Relaxed structures: PtPdSi2

A uniaxial stress strained PtPdSi2 along [100]. Positive strain is tensile. Indices refer to the conventional cell of the ordered crystal (Pmn21). The atoms and the rest of the lattice relaxed, so that the only stress is the imposed one.

PtPdSi2 (Pmn21), -1.2% uniaxial strain along [100], relaxed in PBEsol (Quantum ESPRESSO):
{"group": "Pmn2_1", "cell": {"a": 3.492, "b": 5.575, "c": 6.022}, "sites": [["Pd", "2a", 0, 0.7532, 0.8086], ["Pt", "2a", 0, 0.2517, 0.6912], ["Si", "2a", 0, 0.4313, 0.0778], ["Si", "2a", 0, 0.9254, 0.4224]]}

PtPdSi2 (Pmn21), +1.2% uniaxial strain along [100], relaxed in PBEsol (Quantum ESPRESSO):
{"group": "Pmn2_1", "cell": {"a": 3.577, "b": 5.529, "c": 5.961}, "sites": [["Pd", "2a", 0, 0.753, 0.8091], ["Pt", "2a", 0, 0.2518, 0.691], ["Si", "2a", 0, 0.4307, 0.0819], ["Si", "2a", 0, 0.9248, 0.4181]]}

PtPdSi2 (Pmn21), +2.4% uniaxial strain along [100], relaxed in PBEsol (Quantum ESPRESSO):
{"group": "Pmn2_1", "cell": {"a": 3.62, "b": 5.511, "c": 5.928}, "sites": [["Pd", "2a", 0, 0.7529, 0.8092], ["Pt", "2a", 0, 0.2517, 0.691], ["Si", "2a", 0, 0.4307, 0.0841], ["Si", "2a", 0, 0.9251, 0.4156]]}

PtPdSi2 (Pmn21), +2.4% uniaxial strain along [100], other dimensions held, relaxed in PBEsol (Quantum ESPRESSO):
{"group": "Pmn2_1", "cell": {"a": 3.62, "b": 5.552, "c": 5.992}, "sites": [["Pd", "2a", 0, 0.7513, 0.8083], ["Pt", "2a", 0, 0.25, 0.692], ["Si", "2a", 0, 0.4323, 0.0828], ["Si", "2a", 0, 0.926, 0.4169]]}
